Relaxed structures: Ca3TaO6

One point defect at a time was put into Ca3TaO6: O vacancy (site 2 of 2); Ta vacancy (site 2 of 2); Ca-on-Ta antisite (site 2 of 2). The perfect cell has 40 atoms. Its lattice was held, and the atoms relaxed.

A neutral O vacancy (site 2 of 2) in Ca3TaO6 (R-3), 40-atom cell, relaxed in r2SCAN:
39
Lattice="0 -5.4715 -7.3689 4.7384 -2.7357 7.3689 -4.7384 -2.7357 7.3689" pbc="T T T"
O 1.583 -5.76 -2.895
O -1.023 -6.751 -2.815
Ta 0.091 -5.71 -1.624
O 0.934 -4.03 -1.026
O -1.609 -5.064 -0.855
O 0.671 -7.093 -0.566
Ta -0.005 -0.099 -0.012
O -3.716 -6.971 1.098
O 3.172 -8.076 1.216
O 0.594 -1.483 1.218
Ca 1.441 -3.56 1.272
Ca -2.329 -5.154 1.433
Ca 0.916 -7.776 1.634
Ca 3.793 -5.895 1.725
Ca -2.401 -8.545 2.28
O -0.548 -4 2.425
Ca -1.445 -1.903 2.372
O 1.629 -5.651 2.451
O -0.968 -6.735 2.584
Ta 0.079 -5.391 3.657
O 0.67 -6.91 4.842
O -1.552 -5.189 4.812
O 0.962 -4.176 4.938
Ca -3.775 -4.81 4.992
Ca 2.444 -2.449 5.056
Ca 1.469 -9.044 5.199
Ca -1.463 -7.29 5.787
O 3.801 -4.036 6.094
Ca -0.898 -3.351 6.069
Ca 2.213 -5.696 6.157
O -3.156 -2.962 6.17
O -0.664 -9.441 6.295
O -1.067 -6.664 7.958
O -0.6 -3.883 8.238
O 1.697 -5.718 8.29
Ta -0.036 -5.484 9.255
O 0.446 -7.208 10.202
O -1.728 -5.274 10.251
O 1.012 -4.258 10.423

A neutral O vacancy (site 2 of 2) in Ca3TaO6 (R-3), 40-atom cell, relaxed in PBEsol:
39
Lattice="0 -5.4425 -7.3389 4.7133 -2.7212 7.3389 -4.7133 -2.7212 7.3389" pbc="T T T"
O 1.583 -5.732 -2.885
O -1.022 -6.72 -2.806
Ta 0.092 -5.681 -1.615
O 0.934 -4 -1.022
O -1.608 -5.034 -0.85
O 0.671 -7.066 -0.557
Ta -0.007 -0.099 -0.014
O -3.69 -6.931 1.093
O 3.149 -8.032 1.215
O 0.591 -1.48 1.222
Ca 1.434 -3.544 1.267
Ca -2.314 -5.125 1.427
Ca 0.907 -7.735 1.632
Ca 3.777 -5.863 1.714
Ca -2.389 -8.503 2.268
O 1.625 -5.622 2.435
O -0.546 -3.973 2.408
Ca -1.439 -1.89 2.361
O -0.969 -6.702 2.572
Ta 0.079 -5.362 3.643
O 0.667 -6.878 4.828
O -1.55 -5.159 4.799
O 0.961 -4.149 4.925
Ca -3.757 -4.783 4.97
Ca 2.434 -2.434 5.034
Ca 1.465 -8.997 5.179
Ca -1.457 -7.249 5.764
Ca -0.891 -3.334 6.045
Ca 2.196 -5.665 6.134
O 3.777 -4.021 6.061
O -3.134 -2.949 6.137
O -0.662 -9.386 6.266
O -1.066 -6.633 7.922
O -0.601 -3.854 8.202
O 1.698 -5.689 8.257
Ta -0.035 -5.455 9.218
O 0.445 -7.179 10.161
O -1.728 -5.244 10.211
O 1.012 -4.228 10.383

A neutral Ta vacancy (site 2 of 2) in Ca3TaO6 (R-3), 40-atom cell, relaxed in r2SCAN:
39
Lattice="0 -5.4715 -7.3689 4.7384 -2.7357 7.3689 -4.7384 -2.7357 7.3689" pbc="T T T"
O -1.044 -6.51 -2.93
O -0.575 -3.882 -2.792
O -1.237 -6.086 -1.689
O -0.598 -4.4 -1.568
O 1.543 -5.923 -1.315
O 0.94 -7.005 -0.748
O 0.648 -1.501 1.111
O 3.201 -7.969 1.177
O -3.748 -6.894 1.188
Ca 0.966 -7.668 1.505
Ca -2.448 -5.112 1.695
Ca 1.513 -3.505 1.83
Ca -2.242 -8.523 1.884
Ca -1.469 -1.889 2.101
Ca 3.821 -5.98 2.239
O -0.975 -6.758 2.537
O 1.576 -5.7 2.566
O -0.657 -3.98 2.596
Ta -0.016 -5.51 3.728
O 0.984 -4.125 4.81
Ca 1.281 -9.104 4.924
O 0.67 -6.912 4.973
O -1.594 -5.324 4.972
Ca -3.785 -4.719 5.065
Ca 2.505 -2.414 5.074
Ca -0.828 -3.246 5.908
Ca 2.263 -5.609 5.982
O -0.563 -9.448 6.14
Ca -1.269 -7.303 6.147
O 3.815 -3.965 6.146
O -3.077 -2.852 6.171
Ta 0.023 -10.89 7.363
O -0.48 -3.876 8.025
O 1.669 -5.86 8.119
O -1.194 -6.743 8.257
Ta 0.017 -5.437 9.175
O 1.136 -4.157 10.177
O 0.546 -7.017 10.314
O -1.618 -4.982 10.292

A neutral Ta vacancy (site 2 of 2) in Ca3TaO6 (R-3), 40-atom cell, relaxed in PBEsol:
39
Lattice="0 -5.4425 -7.3389 4.7133 -2.7212 7.3389 -4.7133 -2.7212 7.3389" pbc="T T T"
O -1.032 -6.36 -3
O -0.541 -3.888 -2.781
O -1.21 -6.082 -1.729
O -0.599 -4.356 -1.546
O 1.539 -5.894 -1.297
O 0.913 -6.98 -0.752
O 0.651 -1.502 1.103
O 3.179 -7.924 1.166
O -3.719 -6.859 1.19
Ca 0.957 -7.623 1.493
Ca -2.435 -5.084 1.695
Ca 1.506 -3.491 1.838
Ca -2.235 -8.484 1.891
Ca -1.466 -1.881 2.069
Ca 3.802 -5.956 2.231
O -0.976 -6.727 2.526
O 1.574 -5.678 2.562
O -0.657 -3.953 2.589
Ta -0.021 -5.485 3.721
O 0.98 -4.098 4.797
Ca 1.274 -9.05 4.9
O 0.663 -6.879 4.971
O -1.592 -5.297 4.967
Ca -3.764 -4.69 5.044
Ca 2.488 -2.392 5.069
Ca -0.819 -3.24 5.898
Ca 2.242 -5.577 5.962
O -0.552 -9.393 6.108
Ca -1.277 -7.272 6.129
O 3.793 -3.95 6.115
O -3.051 -2.834 6.127
Ta 0.031 -10.832 7.33
O -0.489 -3.853 7.999
O 1.665 -5.833 8.087
O -1.197 -6.72 8.231
Ta 0.012 -5.414 9.145
O 1.135 -4.131 10.136
O 0.547 -6.995 10.274
O -1.616 -4.959 10.262

A neutral Ca-on-Ta antisite (site 2 of 2) in Ca3TaO6 (R-3), 40-atom cell, relaxed in r2SCAN:
{"group": "R-3", "cell": {"a": 9.477, "c": 22.107}, "sites": [["Ca", "3a", 0, 0, 0], ["Ca", "18f", 0.0367, 0.2631, 0.6476], ["Ca", "18f", 0.0393, 0.2725, 0.1479], ["O", "18f", 0.0249, 0.1772, 0.8073], ["O", "18f", 0.0276, 0.1894, 0.5479], ["O", "18f", 0.0286, 0.1805, 0.3001], ["O", "18f", 0.0336, 0.2261, 0.0484], ["Ta", "3b", 0, 0, 0.5], ["Ta", "6c", 0, 0, 0.2483]]}

A neutral Ca-on-Ta antisite (site 2 of 2) in Ca3TaO6 (R-3), 40-atom cell, relaxed in PBEsol:
{"group": "R-3", "cell": {"a": 9.427, "c": 22.017}, "sites": [["Ca", "3a", 0, 0, 0], ["Ca", "18f", 0.0368, 0.2628, 0.6477], ["Ca", "18f", 0.0397, 0.2723, 0.1476], ["O", "18f", 0.0252, 0.1781, 0.8075], ["O", "18f", 0.0279, 0.1905, 0.548], ["O", "18f", 0.0286, 0.1812, 0.3004], ["O", "18f", 0.0342, 0.2266, 0.0481], ["Ta", "3b", 0, 0, 0.5], ["Ta", "6c", 0, 0, 0.248]]}
